Relaxed structures: Hf2VS2Se4

A uniaxial stress strained Hf2VS2Se4 along [0001]. Positive strain is tensile. Indices refer to the conventional cell of the ordered crystal (P-3m1). The atoms and the rest of the lattice relaxed, so that the only stress is the imposed one.

Hf2VS2Se4 (P-3m1), spin-polarized, unstable to distortion according to a learned potential, relaxed in rVV10:
{"group": "P-3m1", "cell": {"a": 3.658, "c": 18.018}, "sites": [["Hf", "2c", 0, 0, 0.3392], ["S", "2d", "1/3", "2/3", 0.4187], ["Se", "2d", "1/3", "2/3", 0.0815], ["Se", "2d", "1/3", "2/3", 0.7535], ["V", "1a", 0, 0, 0]]}

Hf2VS2Se4 (P-3m1), spin-polarized, unstable to distortion according to a learned potential, relaxed in r2SCAN+rVV10:
{"group": "P-3m1", "cell": {"a": 3.619, "c": 18.049}, "sites": [["Hf", "2c", 0, 0, 0.3385], ["S", "2d", "1/3", "2/3", 0.4172], ["Se", "2d", "1/3", "2/3", 0.0803], ["Se", "2d", "1/3", "2/3", 0.7521], ["V", "1a", 0, 0, 0]]}

Hf2VS2Se4 (P-3m1), spin-polarized, unstable to distortion according to a learned potential, relaxed in HSE06+D3(BJ):
{"group": "P-3m1", "cell": {"a": 3.578, "c": 17.382}, "sites": [["Hf", "2c", 0, 0, 0.3379], ["S", "2d", "1/3", "2/3", 0.4202], ["Se", "2d", "1/3", "2/3", 0.0823], ["Se", "2d", "1/3", "2/3", 0.7566], ["V", "1a", 0, 0, 0]]}

Hf2VS2Se4 (P-3m1), -1.6% uniaxial strain along [0001], spin-polarized, relaxed in r2SCAN+D3(BJ):
{"group": "P-3m1", "cell": {"a": 3.621, "c": 17.723}, "sites": [["Hf", "2c", 0, 0, 0.3382], ["S", "2d", "1/3", "2/3", 0.418], ["Se", "2d", "1/3", "2/3", 0.0812], ["Se", "2d", "1/3", "2/3", 0.7537], ["V", "1a", 0, 0, 0]]}

Hf2VS2Se4 (P-3m1), -1.6% uniaxial strain along [0001], spin-polarized, relaxed in rVV10:
{"group": "P-3m1", "cell": {"a": 3.665, "c": 17.73}, "sites": [["Hf", "2c", 0, 0, 0.3391], ["S", "2d", "1/3", "2/3", 0.4196], ["Se", "2d", "1/3", "2/3", 0.0823], ["Se", "2d", "1/3", "2/3", 0.7547], ["V", "1a", 0, 0, 0]]}

Hf2VS2Se4 (P-3m1), -1.6% uniaxial strain along [0001], spin-polarized, relaxed in r2SCAN+rVV10:
{"group": "P-3m1", "cell": {"a": 3.624, "c": 17.76}, "sites": [["Hf", "2c", 0, 0, 0.3384], ["S", "2d", "1/3", "2/3", 0.4181], ["Se", "2d", "1/3", "2/3", 0.0812], ["Se", "2d", "1/3", "2/3", 0.7534], ["V", "1a", 0, 0, 0]]}

Hf2VS2Se4 (P-3m1), -1.6% uniaxial strain along [0001], spin-polarized, relaxed in HSE06+D3(BJ):
{"group": "P-3m1", "cell": {"a": 3.583, "c": 17.101}, "sites": [["Hf", "2c", 0, 0, 0.3379], ["S", "2d", "1/3", "2/3", 0.4211], ["Se", "2d", "1/3", "2/3", 0.0832], ["Se", "2d", "1/3", "2/3", 0.7578], ["V", "1a", 0, 0, 0]]}

Hf2VS2Se4 (P-3m1), -0.8% uniaxial strain along [0001], spin-polarized, relaxed in r2SCAN+D3(BJ):
{"group": "P-3m1", "cell": {"a": 3.619, "c": 17.867}, "sites": [["Hf", "2c", 0, 0, 0.3383], ["S", "2d", "1/3", "2/3", 0.4176], ["Se", "2d", "1/3", "2/3", 0.0808], ["Se", "2d", "1/3", "2/3", 0.7531], ["V", "1a", 0, 0, 0]]}

Hf2VS2Se4 (P-3m1), -0.8% uniaxial strain along [0001], spin-polarized, relaxed in rVV10:
{"group": "P-3m1", "cell": {"a": 3.662, "c": 17.875}, "sites": [["Hf", "2c", 0, 0, 0.3392], ["S", "2d", "1/3", "2/3", 0.4192], ["Se", "2d", "1/3", "2/3", 0.0819], ["Se", "2d", "1/3", "2/3", 0.7541], ["V", "1a", 0, 0, 0]]}

Hf2VS2Se4 (P-3m1), -0.8% uniaxial strain along [0001], spin-polarized, relaxed in r2SCAN+rVV10:
{"group": "P-3m1", "cell": {"a": 3.621, "c": 17.904}, "sites": [["Hf", "2c", 0, 0, 0.3384], ["S", "2d", "1/3", "2/3", 0.4177], ["Se", "2d", "1/3", "2/3", 0.0807], ["Se", "2d", "1/3", "2/3", 0.7527], ["V", "1a", 0, 0, 0]]}

Hf2VS2Se4 (P-3m1), -0.8% uniaxial strain along [0001], spin-polarized, relaxed in HSE06+D3(BJ):
{"group": "P-3m1", "cell": {"a": 3.58, "c": 17.24}, "sites": [["Hf", "2c", 0, 0, 0.3379], ["S", "2d", "1/3", "2/3", 0.4207], ["Se", "2d", "1/3", "2/3", 0.0828], ["Se", "2d", "1/3", "2/3", 0.7572], ["V", "1a", 0, 0, 0]]}

Hf2VS2Se4 (P-3m1), +0.8% uniaxial strain along [0001], spin-polarized, relaxed in r2SCAN+D3(BJ):
{"group": "P-3m1", "cell": {"a": 3.614, "c": 18.155}, "sites": [["Hf", "2c", 0, 0, 0.3384], ["S", "2d", "1/3", "2/3", 0.4167], ["Se", "2d", "1/3", "2/3", 0.0799], ["Se", "2d", "1/3", "2/3", 0.7517], ["V", "1a", 0, 0, 0]]}

Hf2VS2Se4 (P-3m1), +0.8% uniaxial strain along [0001], spin-polarized, relaxed in rVV10:
{"group": "P-3m1", "cell": {"a": 3.655, "c": 18.163}, "sites": [["Hf", "2c", 0, 0, 0.3393], ["S", "2d", "1/3", "2/3", 0.4183], ["Se", "2d", "1/3", "2/3", 0.0811], ["Se", "2d", "1/3", "2/3", 0.7528], ["V", "1a", 0, 0, 0]]}

Hf2VS2Se4 (P-3m1), +0.8% uniaxial strain along [0001], spin-polarized, relaxed in r2SCAN+rVV10:
{"group": "P-3m1", "cell": {"a": 3.616, "c": 18.193}, "sites": [["Hf", "2c", 0, 0, 0.3386], ["S", "2d", "1/3", "2/3", 0.4168], ["Se", "2d", "1/3", "2/3", 0.0798], ["Se", "2d", "1/3", "2/3", 0.7514], ["V", "1a", 0, 0, 0]]}

Hf2VS2Se4 (P-3m1), +0.8% uniaxial strain along [0001], spin-polarized, relaxed in HSE06+D3(BJ):
{"group": "P-3m1", "cell": {"a": 3.576, "c": 17.518}, "sites": [["Hf", "2c", 0, 0, 0.3378], ["S", "2d", "1/3", "2/3", 0.4196], ["Se", "2d", "1/3", "2/3", 0.0819], ["Se", "2d", "1/3", "2/3", 0.7561], ["V", "1a", 0, 0, 0]]}

Hf2VS2Se4 (P-3m1), +1.6% uniaxial strain along [0001], spin-polarized, relaxed in r2SCAN+D3(BJ):
{"group": "P-3m1", "cell": {"a": 3.612, "c": 18.299}, "sites": [["Hf", "2c", 0, 0, 0.3384], ["S", "2d", "1/3", "2/3", 0.4162], ["Se", "2d", "1/3", "2/3", 0.0794], ["Se", "2d", "1/3", "2/3", 0.7511], ["V", "1a", 0, 0, 0]]}

Hf2VS2Se4 (P-3m1), +1.6% uniaxial strain along [0001], spin-polarized, relaxed in rVV10:
{"group": "P-3m1", "cell": {"a": 3.653, "c": 18.307}, "sites": [["Hf", "2c", 0, 0, 0.3392], ["S", "2d", "1/3", "2/3", 0.4178], ["Se", "2d", "1/3", "2/3", 0.0806], ["Se", "2d", "1/3", "2/3", 0.7523], ["V", "1a", 0, 0, 0]]}

Hf2VS2Se4 (P-3m1), +1.6% uniaxial strain along [0001], spin-polarized, relaxed in r2SCAN+rVV10:
{"group": "P-3m1", "cell": {"a": 3.614, "c": 18.337}, "sites": [["Hf", "2c", 0, 0, 0.3386], ["S", "2d", "1/3", "2/3", 0.4163], ["Se", "2d", "1/3", "2/3", 0.0794], ["Se", "2d", "1/3", "2/3", 0.7507], ["V", "1a", 0, 0, 0]]}

Hf2VS2Se4 (P-3m1), +1.6% uniaxial strain along [0001], spin-polarized, relaxed in HSE06+D3(BJ):
{"group": "P-3m1", "cell": {"a": 3.574, "c": 17.657}, "sites": [["Hf", "2c", 0, 0, 0.338], ["S", "2d", "1/3", "2/3", 0.4193], ["Se", "2d", "1/3", "2/3", 0.0814], ["Se", "2d", "1/3", "2/3", 0.7553], ["V", "1a", 0, 0, 0]]}

Hf2VS2Se4 (P-3m1), +1.6% uniaxial strain along [0001], other dimensions held, spin-polarized, relaxed in r2SCAN+D3(BJ):
{"group": "P-3m1", "cell": {"a": 3.616, "c": 18.299}, "sites": [["Hf", "2c", 0, 0, 0.3384], ["S", "2d", "1/3", "2/3", 0.4161], ["Se", "2d", "1/3", "2/3", 0.0793], ["Se", "2d", "1/3", "2/3", 0.751], ["V", "1a", 0, 0, 0]]}

Hf2VS2Se4 (P-3m1), +1.6% uniaxial strain along [0001], other dimensions held, spin-polarized, relaxed in rVV10:
{"group": "P-3m1", "cell": {"a": 3.658, "c": 18.307}, "sites": [["Hf", "2c", 0, 0, 0.3392], ["S", "2d", "1/3", "2/3", 0.4176], ["Se", "2d", "1/3", "2/3", 0.0805], ["Se", "2d", "1/3", "2/3", 0.7522], ["V", "1a", 0, 0, 0]]}

Hf2VS2Se4 (P-3m1), +1.6% uniaxial strain along [0001], other dimensions held, spin-polarized, relaxed in r2SCAN+rVV10:
{"group": "P-3m1", "cell": {"a": 3.619, "c": 18.337}, "sites": [["Hf", "2c", 0, 0, 0.3386], ["S", "2d", "1/3", "2/3", 0.4162], ["Se", "2d", "1/3", "2/3", 0.0793], ["Se", "2d", "1/3", "2/3", 0.7507], ["V", "1a", 0, 0, 0]]}

Hf2VS2Se4 (P-3m1), +1.6% uniaxial strain along [0001], other dimensions held, spin-polarized, relaxed in HSE06+D3(BJ):
{"group": "P-3m1", "cell": {"a": 3.578, "c": 17.657}, "sites": [["Hf", "2c", 0, 0, 0.3379], ["S", "2d", "1/3", "2/3", 0.4192], ["Se", "2d", "1/3", "2/3", 0.0813], ["Se", "2d", "1/3", "2/3", 0.7553], ["V", "1a", 0, 0, 0]]}
